Relaxed structures: TiNbVBi

Biaxial strain was applied to TiNbVBi in the (100) plane. Positive strain is tensile. Indices refer to the conventional cell of the ordered crystal (I4/mmm). On the tetragonal axes of the simpler crystal in which Nb and Ti aren't told apart, (100) is of the type {110}. The atoms and the rest of the lattice relaxed, so that the only stress is the imposed one.

TiNbVBi (I4/mmm), relaxed in HISS:
{"group": "I4/mmm", "cell": {"a": 4.91, "c": 11.759}, "sites": [["Bi", "4c", 0, 0.5, 0], ["Nb", "4e", 0, 0, 0.1369], ["Ti", "4e", 0, 0, 0.3657], ["V", "4d", 0, 0.5, 0.25]]}

TiNbVBi (I4/mmm), -1% biaxial strain in the (100) plane, relaxed in r2SCAN:
{"group": "Immm", "cell": {"a": 4.879, "b": 4.967, "c": 11.851}, "sites": [["Bi", "2b", 0, 0.5, 0.5], ["Bi", "2d", 0, 0.5, 0], ["Nb", "4i", 0, 0, 0.3628], ["Ti", "4i", 0, 0, 0.1356], ["V", "4j", 0, 0.5, 0.2501]]}

TiNbVBi (I4/mmm), -1% biaxial strain in the (100) plane, relaxed in PBEsol:
{"group": "Immm", "cell": {"a": 4.816, "b": 4.905, "c": 11.864}, "sites": [["Bi", "2b", 0, 0.5, 0.5], ["Bi", "2d", 0, 0.5, 0], ["Nb", "4i", 0, 0, 0.3616], ["Ti", "4i", 0, 0, 0.1366], ["V", "4j", 0, 0.5, 0.2502]]}

TiNbVBi (I4/mmm), -0.5% biaxial strain in the (100) plane, relaxed in r2SCAN:
{"group": "Immm", "cell": {"a": 4.903, "b": 4.948, "c": 11.911}, "sites": [["Bi", "2b", 0, 0.5, 0.5], ["Bi", "2d", 0, 0.5, 0], ["Nb", "4i", 0, 0, 0.3626], ["Ti", "4i", 0, 0, 0.1358], ["V", "4j", 0, 0.5, 0.25]]}

TiNbVBi (I4/mmm), -0.5% biaxial strain in the (100) plane, relaxed in PBEsol:
{"group": "Immm", "cell": {"a": 4.84, "b": 4.885, "c": 11.924}, "sites": [["Bi", "2b", 0, 0.5, 0.5], ["Bi", "2d", 0, 0.5, 0], ["Nb", "4i", 0, 0, 0.3614], ["Ti", "4i", 0, 0, 0.137], ["V", "4j", 0, 0.5, 0.2501]]}

TiNbVBi (I4/mmm), +0.5% biaxial strain in the (100) plane, relaxed in r2SCAN:
{"group": "Immm", "cell": {"a": 4.908, "b": 4.953, "c": 12.031}, "sites": [["Bi", "2b", 0, 0.5, 0.5], ["Bi", "2d", 0, 0.5, 0], ["Nb", "4i", 0, 0, 0.138], ["Ti", "4i", 0, 0, 0.3635], ["V", "4j", 0, 0.5, 0.25]]}

TiNbVBi (I4/mmm), +0.5% biaxial strain in the (100) plane, relaxed in PBEsol:
{"group": "Immm", "cell": {"a": 4.844, "b": 4.889, "c": 12.044}, "sites": [["Bi", "2b", 0, 0.5, 0.5], ["Bi", "2d", 0, 0.5, 0], ["Nb", "4i", 0, 0, 0.1391], ["Ti", "4i", 0, 0, 0.3623], ["V", "4j", 0, 0.5, 0.2499]]}

TiNbVBi (I4/mmm), +1% biaxial strain in the (100) plane, relaxed in r2SCAN:
{"group": "Immm", "cell": {"a": 4.888, "b": 4.977, "c": 12.091}, "sites": [["Bi", "2b", 0, 0.5, 0.5], ["Bi", "2d", 0, 0.5, 0], ["Nb", "4i", 0, 0, 0.1383], ["Ti", "4i", 0, 0, 0.3631], ["V", "4j", 0, 0.5, 0.2499]]}

TiNbVBi (I4/mmm), +1% biaxial strain in the (100) plane, relaxed in PBEsol:
{"group": "Immm", "cell": {"a": 4.823, "b": 4.913, "c": 12.104}, "sites": [["Bi", "2b", 0, 0.5, 0.5], ["Bi", "2d", 0, 0.5, 0], ["Nb", "4i", 0, 0, 0.1394], ["Ti", "4i", 0, 0, 0.362], ["V", "4j", 0, 0.5, 0.2498]]}

TiNbVBi (I4/mmm), +1% biaxial strain in the (100) plane, relaxed in HSE06:
{"group": "Immm", "cell": {"a": 4.871, "b": 4.964, "c": 11.964}, "sites": [["Bi", "2b", 0, 0.5, 0.5], ["Bi", "2d", 0, 0.5, 0], ["Nb", "4i", 0, 0, 0.1376], ["Ti", "4i", 0, 0, 0.3636], ["V", "4j", 0, 0.5, 0.2498]]}

TiNbVBi (I4/mmm), +1% biaxial strain in the (100) plane, relaxed in HISS:
{"group": "Immm", "cell": {"a": 4.871, "b": 4.959, "c": 11.873}, "sites": [["Bi", "2b", 0, 0.5, 0.5], ["Bi", "2d", 0, 0.5, 0], ["Nb", "4i", 0, 0, 0.1372], ["Ti", "4i", 0, 0, 0.365], ["V", "4j", 0, 0.5, 0.2497]]}

TiNbVBi (I4/mmm), +1% biaxial strain in the (100) plane, other dimensions held, relaxed in r2SCAN:
{"group": "Immm", "cell": {"a": 4.928, "b": 4.977, "c": 12.091}, "sites": [["Bi", "2b", 0, 0.5, 0.5], ["Bi", "2d", 0, 0.5, 0], ["Nb", "4i", 0, 0, 0.1382], ["Ti", "4i", 0, 0, 0.3632], ["V", "4j", 0, 0.5, 0.25]]}

TiNbVBi (I4/mmm), +1% biaxial strain in the (100) plane, other dimensions held, relaxed in PBEsol:
{"group": "Immm", "cell": {"a": 4.865, "b": 4.913, "c": 12.104}, "sites": [["Bi", "2b", 0, 0.5, 0.5], ["Bi", "2d", 0, 0.5, 0], ["Nb", "4i", 0, 0, 0.1394], ["Ti", "4i", 0, 0, 0.362], ["V", "4j", 0, 0.5, 0.2499]]}
